TaNbWCu (P4mm)

This crystal was built from TaNbWRu (Pmm2; itself made from NbRu by substitution) by replacing Ru by Cu.

Method
r2SCAN: meta-GGA DFT, gave the structure
PBEsol: plane-wave DFT, relaxed for itself

Computing times, on virtual CPUs of a shared AMD EPYC server
Method | k-points | One run
r2SCAN | 12×12×6 | 59 s on 1 CPU
PBEsol | 12×12×6 | 32 s on 1 CPU
r2SCAN+SOC | 12×12×6 | 88 s on 1 CPU
One run is the wall time to compute the 4-atom cell from scratch, at fixed geometry with those k-points, plus any analysis of its bands, orbitals and charges, which differs between methods.

The plasma energy is the unscreened one, from the bands' slopes on the Fermi surface, which was sampled on a fine grid of its own, and not on the k-mesh. It is not the plasmon's energy, which is shifted by transitions between bands. Among metals that have been measured, Drude fits to optical data mostly come within 10% of such values for simple and noble metals. They are up to about 40% lower for transition metals and their compounds, and lower still for strongly correlated ones. The mean over directions is a root mean square. Spin-orbit coupling can matter with Ta and W: in tests on metals with 5d elements, it lowered the plasma energy by 5% typically and 17% at most. The resistivity is only the part that phonons cause in a perfect, ordered crystal, by the Boltzmann equation with harmonic phonons and no thermal expansion. In tests, half of 74 compounds measured 1.1 to 2 times r2SCAN's value, or 1.2 to 2.1 times PBEsol's, in part from their defects. A quarter measured more, carbides often several times as much, and a few about a third less than was computed. Spin-orbit coupling is left out, and can matter with Ta or W: in tests with Ta, W, Re, Ir and Pt, leaving it out put the resistivity 4 to 36% low. The mean over directions is the inverse of the mean conductivity, and is near a polycrystal's value.

Structure
The crystal is tetragonal (P4mm). Its primitive cell in extended XYZ format, in Å:
4
Lattice="3.2554 0 0 0 3.2554 0 0 0 6.02" pbc="T T T"
Nb 0 0 0.013
Cu 1.628 1.628 1.52
Ta 0 0 2.985
W 1.628 1.628 4.512

Properties
Property | Method and value
Formation energy (eV/atom) | r2SCAN gives 0.053, PBEsol gives 0.048
Volume per atom (Å³) | r2SCAN gives 15.95, PBEsol gives 15.64
Resistivity from phonons at 300 K (mean over directions), in μΩ cm | r2SCAN gives 32.5, PBEsol gives 27.6
Drude plasma energy (mean over directions), in eV | r2SCAN gives 4.93, PBEsol gives 5.13

It has no band gap in r2SCAN.

Stability
At 0 K, r2SCAN finds no imaginary vibration in a supercell of 128 atoms, though the machine-learned potential SevenNet-0 finds it unstable, with imaginary vibration in a supercell of 16 atoms (down to 29i cm⁻¹). In r2SCAN it is unstable against its elements.